Relaxed structures: Sn3Ge2Si3

One point defect at a time was put into Sn3Ge2Si3: Sn-on-Ge antisite (site 1 of 2); Cu interstitial. The perfect cell has 32 atoms. Its lattice was held, and the atoms relaxed.

Sn3Ge2Si3 (Pmm2), relaxed in r2SCAN (VASP):
{"group": "Pmm2", "cell": {"a": 4.155, "b": 4.207, "c": 11.892}, "sites": [["Ge", "1a", 0, 0, 0.7427], ["Ge", "1b", 0, 0.5, 0.6269], ["Si", "1a", 0, 0, 0.2589], ["Si", "1c", 0.5, 0, 0.8541], ["Si", "1d", 0.5, 0.5, 0.5157], ["Sn", "1b", 0, 0.5, 0.1333], ["Sn", "1c", 0.5, 0, 0.3882], ["Sn", "1d", 0.5, 0.5, 0.9802]]}

Sn3Ge2Si3 (Pmm2), relaxed in PBEsol (VASP):
{"group": "Pmm2", "cell": {"a": 4.144, "b": 4.202, "c": 11.838}, "sites": [["Ge", "1a", 0, 0, 0.6271], ["Ge", "1b", 0, 0.5, 0.7426], ["Si", "1b", 0, 0.5, 0.2588], ["Si", "1c", 0.5, 0, 0.5158], ["Si", "1d", 0.5, 0.5, 0.854], ["Sn", "1a", 0, 0, 0.1333], ["Sn", "1c", 0.5, 0, 0.98], ["Sn", "1d", 0.5, 0.5, 0.3884]]}

A neutral Sn-on-Ge antisite (site 1 of 2) in Sn3Ge2Si3 (Pmm2), 32-atom cell, relaxed in r2SCAN (VASP):
{"group": "Fmm2", "cell": {"a": 8.414, "b": 16.621, "c": 23.785}, "sites": [["Ge", "4a", 0, 0, 0.4364], ["Ge", "8b", 0.25, 0.25, 0.3785], ["Ge", "8c", 0, 0.2475, 0.4363], ["Ge", "8d", 0.2399, 0, 0.376], ["Si", "8b", 0.25, 0.25, 0.1218], ["Si", "8c", 0, 0.124, 0.492], ["Si", "8c", 0, 0.1327, 0.9952], ["Si", "8d", 0.2493, 0, 0.1203], ["Si", "16e", 0.2482, 0.1255, 0.322], ["Sn", "4a", 0, 0, 0.1832], ["Sn", "4a", 0, 0, 0.6828], ["Sn", "4a", 0, 0, 0.9372], ["Sn", "8c", 0, 0.1244, 0.7599], ["Sn", "8c", 0, 0.1258, 0.259], ["Sn", "8c", 0, 0.2497, 0.6837], ["Sn", "16e", 0.2482, 0.1263, 0.5568]]}

A neutral Sn-on-Ge antisite (site 1 of 2) in Sn3Ge2Si3 (Pmm2), 32-atom cell, relaxed in PBEsol (VASP):
{"group": "Fmm2", "cell": {"a": 8.404, "b": 16.576, "c": 23.676}, "sites": [["Ge", "4a", 0, 0, 0.4364], ["Ge", "8b", 0.25, 0.25, 0.3785], ["Ge", "8c", 0, 0.2474, 0.4361], ["Ge", "8d", 0.2399, 0, 0.376], ["Si", "8b", 0.25, 0.25, 0.1219], ["Si", "8c", 0, 0.124, 0.492], ["Si", "8c", 0, 0.1328, 0.9952], ["Si", "8d", 0.2491, 0, 0.1203], ["Si", "16e", 0.2484, 0.1255, 0.322], ["Sn", "4a", 0, 0, 0.1834], ["Sn", "4a", 0, 0, 0.6827], ["Sn", "4a", 0, 0, 0.9372], ["Sn", "8c", 0, 0.1243, 0.7599], ["Sn", "8c", 0, 0.1259, 0.2591], ["Sn", "8c", 0, 0.2496, 0.6837], ["Sn", "16e", 0.2482, 0.1263, 0.5567]]}

A neutral Cu interstitial in Sn3Ge2Si3 (Pmm2), 32-atom cell, relaxed in r2SCAN (VASP):
{"group": "Fmm2", "cell": {"a": 8.414, "b": 16.621, "c": 23.785}, "sites": [["Cu", "4a", 0, 0, 0.7698], ["Ge", "4a", 0, 0, 0.3779], ["Ge", "4a", 0, 0, 0.8797], ["Ge", "8b", 0.25, 0.25, 0.4365], ["Ge", "8c", 0, 0.2476, 0.379], ["Ge", "8d", 0.2476, 0, 0.4362], ["Si", "4a", 0, 0, 0.1199], ["Si", "4a", 0, 0, 0.6187], ["Si", "8c", 0, 0.1238, 0.3231], ["Si", "8c", 0, 0.1265, 0.8239], ["Si", "8c", 0, 0.2497, 0.1192], ["Si", "16e", 0.2497, 0.125, 0.9912], ["Sn", "8b", 0.25, 0.25, 0.1818], ["Sn", "8c", 0, 0.1243, 0.055], ["Sn", "8c", 0, 0.1254, 0.5545], ["Sn", "8d", 0.2483, 0, 0.6825], ["Sn", "16e", 0.2499, 0.1261, 0.2596]]}

A neutral Cu interstitial in Sn3Ge2Si3 (Pmm2), 32-atom cell, relaxed in PBEsol (VASP):
{"group": "Fmm2", "cell": {"a": 8.404, "b": 16.576, "c": 23.676}, "sites": [["Cu", "4a", 0, 0, 0.7689], ["Ge", "4a", 0, 0, 0.3779], ["Ge", "4a", 0, 0, 0.88], ["Ge", "8b", 0.25, 0.25, 0.4364], ["Ge", "8c", 0, 0.2474, 0.3791], ["Ge", "8d", 0.2474, 0, 0.4361], ["Si", "4a", 0, 0, 0.1203], ["Si", "4a", 0, 0, 0.6184], ["Si", "8c", 0, 0.1237, 0.3229], ["Si", "8c", 0, 0.1264, 0.8243], ["Si", "8c", 0, 0.2495, 0.1192], ["Si", "16e", 0.2497, 0.125, 0.9911], ["Sn", "8b", 0.25, 0.25, 0.1818], ["Sn", "8c", 0, 0.1241, 0.0549], ["Sn", "8c", 0, 0.1256, 0.5543], ["Sn", "8d", 0.2473, 0, 0.6825], ["Sn", "16e", 0.2493, 0.1261, 0.7598]]}
